Relaxed structures: CdBe3SSe3

In CdBe3SSe3, one S atom in 4 was replaced by N, Sb or I. All runs used one cell of 32 atoms, in which the atoms and the lattice relaxed.

N substituting for S in CdBe3SSe3 (R3m), 1 in 4, relaxed in PBEsol (Quantum ESPRESSO):
{"group": "R3m", "cell": {"a": 14.744, "c": 9.248}, "sites": [["Be", "9b", 0.0848, 0.1696, 0.6671], ["Be", "9b", 0.1264, 0.0632, 0.3232], ["Be", "18c", 0.0833, 0.4149, 0.6643], ["Cd", "3a", 0, 0, 0.0481], ["Cd", "9b", 0.1674, 0.3348, 0.3423], ["N", "3a", 0, 0, 0.2824], ["S", "9b", 0.0008, 0.5004, 0.2734], ["Se", "9b", 0.0879, 0.1758, 0.9094], ["Se", "9b", 0.1499, 0.0749, 0.569], ["Se", "18c", 0.0961, 0.4139, 0.9051]]}

Sb substituting for S in CdBe3SSe3 (R3m), 1 in 4, spin-polarized, relaxed in PBEsol (Quantum ESPRESSO):
{"group": "R3m", "cell": {"a": 15.195, "c": 9.227}, "sites": [["Be", "9b", 0.0897, 0.1794, 0.6678], ["Be", "9b", 0.1719, 0.086, 0.3351], ["Be", "18c", 0.0084, 0.2543, 0.0022], ["Cd", "3a", 0, 0, 0.0154], ["Cd", "9b", 0.1686, 0.3372, 0.3266], ["S", "9b", 0.1671, 0.3342, 0.0592], ["Sb", "3a", 0, 0, 0.72], ["Se", "9b", 0.0772, 0.1543, 0.4214], ["Se", "9b", 0.184, 0.092, 0.0906], ["Se", "18c", 0.0154, 0.2633, 0.7582]]}

I substituting for S in CdBe3SSe3 (R3m), 1 in 4, spin-polarized, relaxed in PBEsol (Quantum ESPRESSO):
{"group": "R3m", "cell": {"a": 15.256, "c": 9.198}, "sites": [["Be", "9b", 0.0957, 0.1915, 0.6558], ["Be", "9b", 0.1747, 0.0873, 0.3341], ["Be", "18c", 0.0085, 0.2538, 0.0005], ["Cd", "3a", 0, 0, 0.0571], ["Cd", "9b", 0.1675, 0.3349, 0.3289], ["I", "3a", 0, 0, 0.7426], ["S", "9b", 0.0007, 0.5004, 0.7265], ["Se", "9b", 0.0762, 0.1523, 0.4202], ["Se", "9b", 0.1877, 0.0939, 0.0893], ["Se", "18c", 0.0152, 0.2628, 0.7555]]}
